Trigonal MgCd2Ag3 from first principles

MgCd2Ag3 was modelled from MgAg (Pm-3m) by replacing 66.7% of the Mg by Cd in an ordered pattern.

The geometry is from PBE (VASP, 450 eV cutoff) under symmetry constraints. Values from the machine-learned potential PET-MAD-S 1.6 follow a separate relaxation.

Computing times, on virtual CPUs of a shared server
Method | k-points | One run
PBE (VASP) | 10×10×7 | 2.5 min on 1 CPU
PET-MAD-S 1.6 | n/a | under 1 s on 1 CPU
One run is the wall time to compute the 6-atom cell from scratch, at fixed geometry with those k-points, plus any analysis of its bands, orbitals and charges, which differs between methods.

The plasma energy is the unscreened one, from the bands' slopes on the Fermi surface, which was sampled on a fine grid of its own, and not on the k-mesh. It is not the plasmon's energy, which is shifted by transitions between bands. Among metals that have been measured, Drude fits to optical data mostly come within 10% of such values for simple and noble metals. They are up to about 40% lower for transition metals and their compounds, and lower still for strongly correlated ones. The mean over directions is a root mean square. The product ρλ of resistivity and mean free path follows from the Fermi surface alone, which was sampled on a fine grid of its own, and not on the k-mesh. It assumes one mean free path λ for all electrons, and gives neither ρ nor λ by itself. The smaller it is, the less resistivity a thin film's or wire's surfaces add. As a guide to real films it is rough: among metals that have been measured, fits to resistivity against thickness match it for some, and are larger for most, at times tenfold. The mean over directions is a harmonic one.

The crystal is trigonal (P-3m1). Its primitive cell in extended XYZ format, in Å:
6
Lattice="3.361 0 3.361 0 3.361 3.361 -3.3795 -3.3795 3.3795" pbc="T T T"
Cd -1.691 -1.691 5.052
Cd -1.695 -1.695 1.695
Mg 1.677 1.677 5.045
Ag -0.025 -0.025 0.025
Ag 0.019 0.019 3.342
Ag -0.012 -0.012 6.734

Property | PBE | PET-MAD-S 1.6
Formation energy (eV/atom) | −0.131 | −0.119
Volume per atom (Å³) | 19.09 | 18.46
Drude plasma energy (mean over directions), in eV | 8.03 | n/a
Resistivity times mean free path, ρλ (mean over directions), in 10⁻¹⁶ Ω m² | 10.16 | n/a

It has no band gap in PBE.

At 0 K, PBE finds no imaginary vibration at the zone centre. Its PBE energy of mixing from MgAg and CdAg in the Pm-3m structure is −10 meV/atom.